Magnetic moments of SmFe4P12 (Im-3)

The starting structure is Materials Project mp-1105927.

VASP relaxed the atoms and the lattice in PBE, with PBE PAW potentials (P, Fe_pv, Sm_3), a 520 eV cutoff, Gaussian smearing of 0.1 eV and 5×5×5 k-points along the computed cell's own vectors. The spins are collinear and spin–orbit coupling is left out, so no moment has an orbital part. An atom's moment is the part within a sphere round it, so the atoms' moments needn't add up to the cell's.

Computing times, on virtual CPUs of a shared Intel Xeon server
Method | k-points | Work | Runs | Total CPU time
PBE (VASP) | 5×5×5 | 1 cell of 17 atoms, relaxed | 4 | 43 min
A total includes any relaxation, mostly from another method's geometry, and further runs for band edges, spin states, other properties or references, whose cells and meshes can differ.

The 4f electrons of Sm are frozen in the core, as in Sm³⁺, so no computed moment includes theirs. By Hund's rules the free ion has 0.71 μB, from spin and orbit together, and a crystal's field can lower that. The PBE formation energy is against the pure elements, each relaxed by the same method, and has no fitted corrections. In a test on known compounds, such values lay typically 0.05 eV per atom from measured enthalpies, and over 0.18 in one case of ten. It doesn't show whether the crystal is stable against other compounds.

The crystal is cubic, Im-3 (No. 204), with a = 7.796 Å. These and the sites are of the conventional cell, and the computed one has 17 atoms.

Element | Site | Position | Spin moment in PBE, without the 4f electrons of Sm (μB)
P | 24g | 0, 0.3525, 0.1511 | 0.00
Fe | 8c | 1/4, 1/4, 1/4 | 0.00
Sm | 2a | 0, 0, 0 | 0.00

Property | Method and value
Net spin moment of the 17-atom cell, without the 4f electrons of Sm | PBE gives 0.00 μB
Formation energy | PBE gives −0.620 eV/atom
Volume | PBE gives 13.94 Å³ per atom

In PBE the state given has no atom with a moment of 0.1 μB or more, and no gap or one of under 0.1 eV. Its spins started with sizes of 3 μB on Fe. The crystal was first relaxed from a start with parallel spins, and two other patterns of signs were then tried at that geometry. Both ended with much the same moments as the first. An order that wasn't tried may lie lower. The relaxation kept the symmetry of the atoms and their starting spins. Any distortions of under 0.02 Å were then averaged out.

The measured lattice constant a is 7.799 Å (Takeda et al., 2002; the middle of 4 reports), while PBE gives 7.796 Å.